Monoclinic Cs3Bi3S3Te2Se from first principles

This crystal was built from CsBiSTe (R3m) by replacing 33.3% of the Te by Se in an ordered pattern.

How was it computed?
Our DFT code relaxed the cell in HSE06, with our DFT code's soft PAW datasets, plane waves to 420 eV, Gaussian smearing of 0.02 eV, and energies, forces and stresses corrected to twice the k-points along each axis by r2SCAN's change. A copy was also relaxed with r2SCAN (our DFT code).

Computing times, on virtual CPUs of a shared AMD EPYC server
Method | k-points | One run
HSE06 (our DFT code) | 2×2×2 | 83 s on 1 CPU
r2SCAN (our DFT code) | 4×4×3 | 2.1 min on 1 CPU
r2SCAN+rVV10 (VASP) | 4×4×3 | not given
TASK (VASP) | 4×4×3 | not given
Hartree-Fock (VASP) | 2×2×2 | not given
One run is the wall time to compute the 12-atom cell from scratch, at fixed geometry with those k-points, plus any analysis of its bands, orbitals and charges, which differs between methods. Semilocal runs correct the energies, forces and stresses of HSE06 (our DFT code) for a coarse k-mesh, and a single run's time leaves them out.

Spin-orbit coupling is left out of the properties listed below, though the crystal holds Bi and Te. The formation energy's elemental references include the S8 molecule. The HSE06 k-mesh is coarse, which can put its gap about 0.05 eV off.

Where are the atoms?
The crystal is monoclinic (Cm). Its primitive cell in fractional coordinates:
a, b, c = 7.548, 7.544, 8.794 Å; α, β, γ = 106.86°, 98.33°, 60.02°
S 0.0176 0.7448 0.2771
S 0.3158 0.0957 0.2771
S 0.6667 0.4398 0.2732
Se 0.6667 0.8893 0.6446
Te 0.9942 0.2224 0.6652
Te 0.3392 0.5499 0.6652
Cs 0.9864 0.9968 0.9945
Cs 0.3469 0.3166 0.9945
Cs 0.6667 0.6835 0.9957
Bi 0.34 0.8129 0.4441
Bi 0.6667 0.1423 0.4655
Bi 0.9933 0.4863 0.4441

What does the calculation predict?
Property | Method and value
Band gap (eV) | HSE06 gives 1.78, r2SCAN gives 1.50
Formation energy (eV/atom) | HSE06 gives −0.746, r2SCAN gives −0.839
Volume per atom (Å³) | HSE06 gives 34.59, r2SCAN gives 34.76
Bulk modulus (GPa) | HSE06 gives 28, r2SCAN gives 32

Hartree-Fock typically makes a semiconductor's gap 5.9 eV too wide. Hartree-Fock in the program VASP disagrees on the band gap, giving 6.78 eV. Hartree-Fock in our DFT code has no result, as its relaxation didn't settle in 14 steps.

What is known of its stability?
At 0 K, PBEsol in our DFT code finds no imaginary vibration at the zone centre. Its HSE06 energy of mixing from CsBiSTe and CsBiSSe in the R3m structure is +5 meV/atom.